Computed properties of Y9ZnGa2 (Cmmm)

This crystal was modelled from Y3Zn (P4/mmm) by replacing 66.7% of the Zn by Ga in an ordered pattern.

Method
We optimised the atoms and lattice with plane-wave r2SCAN in our DFT code, keeping the symmetry. We then ran AM05 (VASP) on the result. For comparison we relaxed it with PBEsol (our DFT code) and the machine-learned potential PET-MAD-S 1.6.

Computing times, on virtual CPUs of a shared AMD EPYC server
Method | k-points | One run
r2SCAN (our DFT code) | 6×6×4 | 1.9 min on 1 CPU
PBEsol (our DFT code) | 6×6×4 | 46 s on 1 CPU
AM05 (VASP) | 6×6×4 | not given
PET-MAD-S 1.6 | n/a | under 1 s on 1 CPU
One run is the wall time to compute the 12-atom cell from scratch, at fixed geometry with those k-points, plus any analysis of its bands, orbitals and charges, which differs between methods.

The density of states is a broadened average over interpolated bands, and can be 20% or more from the value at the Fermi level itself.

Structure
The crystal is orthorhombic (Cmmm). Its primitive cell in extended XYZ format, in Å:
12
Lattice="3.5529 -3.5529 0 -3.5547 -7.1076 0 0 0 -8.9928" pbc="T T T"
Ga 3.515 -3.59 -4.496
Ga 0.036 -7.07 -4.496
Zn -0.001 -3.554 -4.496
Y -3.542 -7.095 0
Y -0.001 -3.554 0
Y -0.014 -7.12 0
Y -1.784 -5.337 -6.281
Y -1.772 -8.878 -6.281
Y 1.776 -5.33 -6.3
Y -1.784 -5.337 -2.712
Y -1.772 -8.878 -2.712
Y 1.776 -5.33 -2.693

Stability
At 0 K, PBEsol finds no imaginary vibration at the zone centre. Its r2SCAN energy of mixing from Y3Zn and Y3Ga in the P4/mmm structure is −5 meV/atom.

Properties
Property | r2SCAN | PBEsol | PET-MAD-S 1.6 | AM05
Formation energy (eV/atom) | −0.283 | −0.259 | −0.289 | n/a
Volume per atom (Å³) | 28.39 | 26.70 | 28.26 | n/a
Bulk modulus (GPa) | 48 | 49 | 47 | n/a
Density of states within 0.4 eV of E_F (states/eV per atom) | 1.11 | 1.19 | n/a | 1.24
Shear modulus (GPa) | 29 | 28 | 26 | n/a
Debye temperature from elasticity (K) | 264 | 255 | 252 | n/a

It has no band gap in r2SCAN, and the states at the Fermi level are mainly Y d.